Relaxed structures: LiNbO3

In LiNbO3, every Nb atom was replaced by Ta or Bi. Each began in the structure of LiNbO3, and the atoms and the lattice relaxed within its symmetry.

LiBiO3 (R-3), held on the lattice of LiNbO3, relaxed in PBEsol (VASP):
{"group": "R-3", "cell": {"a": 5.193, "c": 14.157}, "sites": [["Bi", "6c", 0, 0, 0.1462], ["Li", "6c", 0, 0, 0.3572], ["O", "18f", 0.004, 0.3025, 0.2509]]}
